Trigonal In3Al4NAs6 from first principles

In3Al4NAs6 was built from Ga3Al4NAs6 (R3m; itself made from AlAs by substitution) by replacing Ga by In.

Structure relaxed by r2SCAN in the program VASP. Relaxed separately: PBEsol (VASP) and the machine-learned potential PET-OMAD-S+D3(BJ).

Computing times, on virtual CPUs of a shared Intel Xeon server
Method | k-points | One run
r2SCAN (VASP) | 7×7×7 | 3.7 min on 8 CPUs
PBEsol (VASP) | 7×7×7 | 3.6 min on 4 CPUs
r2SCAN+rVV10 (VASP) | 7×7×7 | 51 min on 2 CPUs
PET-OMAD-S+D3(BJ) | n/a | under 1 s on 1 CPU
One run is the wall time to compute the 14-atom cell from scratch, at fixed geometry with those k-points, plus any analysis of its bands, orbitals and charges, which differs between methods.

A machine-learned potential finds that this structure, once disturbed, distorts and gains at least 93 meV per atom.

data_In3Al4NAs6
_symmetry_space_group_name_H-M 'R3m'
_symmetry_Int_Tables_number 160
_cell_length_a 4.028
_cell_length_b 4.028
_cell_length_c 69.718
_cell_angle_alpha 90
_cell_angle_beta 90
_cell_angle_gamma 120
loop_
_atom_site_label
_atom_site_fract_x
_atom_site_fract_y
_atom_site_fract_z
N1 0 0 0.8208
Al1 0 0 0.7157
Al2 0 0 0.1481
Al3 0 0 0.5693
Al4 0 0 0.2829
In1 0 0 0.9988
In2 0 0 0.4315
In3 0 0 0.852
As1 0 0 0.6808
As2 0 0 0.3938
As3 0 0 0.1133
As4 0 0 0.5344
As5 0 0 0.2476
As6 0 0 0.9611

At 0 K, PET-OMAD-S+D3(BJ) finds it unstable, with imaginary vibration at the zone centre (down to 44i cm⁻¹).

Method | Formation energy (eV/atom) | Volume per atom (Å³)
r2SCAN | −0.348 | 23.32
PBEsol | −0.183 | 23.23
PET-OMAD-S+D3(BJ) | −0.132 | 22.51

It has no band gap in r2SCAN. The tight-binding model GFN1-xTB has no result, as it failed a test of convergence.